Crystal record: NaZnN (F-43m)

This crystal was derived from LiZnN (F-43m) by replacing Li by Na.

Method
r2SCAN: meta-GGA DFT (VASP), gave the structure
PBE0: hybrid DFT (Quantum ESPRESSO), at the r2SCAN geometry
PBEsol: plane-wave DFT (Quantum ESPRESSO), relaxed for itself
MACE-MPA-0: machine-learned potential, relaxed for itself

Computing times, on virtual CPUs of a shared Intel Xeon server
Method | k-points | One run
r2SCAN (VASP) | 13×13×13 | not given
PBEsol (Quantum ESPRESSO) | 13×13×13 | 54 s on 1 CPU
r2SCAN+rVV10 (VASP) | 13×13×13 | not given
PBE0 (Quantum ESPRESSO) | 7×7×7 | 9.2 min on 16 CPUs
MACE-MPA-0 | n/a | under 1 s on 1 CPU
One run is the wall time to compute the 3-atom cell from scratch, at fixed geometry with those k-points, plus any analysis of its bands, orbitals and charges, which differs between methods.

A machine-learned potential finds that this structure, once disturbed, distorts and gains at least 280 meV per atom.

Structure
The crystal is cubic (F-43m). Its primitive cell in fractional coordinates:
a, b, c = 3.728, 3.728, 3.728 Å; α, β, γ = 60°, 60°, 60°
Na 0.25 0.25 0.25
N 0 0 0
Zn 0.75 0.75 0.75

Stability
At 0 K, PBEsol finds it unstable against strain. In r2SCAN it is unstable against its elements.

Properties
Property | r2SCAN | PBE0 | PBEsol | MACE-MPA-0
Band gap (eV) | 0.00 | 1.02 | 0.00 | n/a
Formation energy (eV/atom) | 0.106 | n/a | 0.217 | 0.253
Volume per atom (Å³) | 12.22 | n/a | 12.21 | 12.88
Highest TO phonon at Γ (cm⁻¹) | n/a | n/a | 405 | 368

It has no band gap in r2SCAN.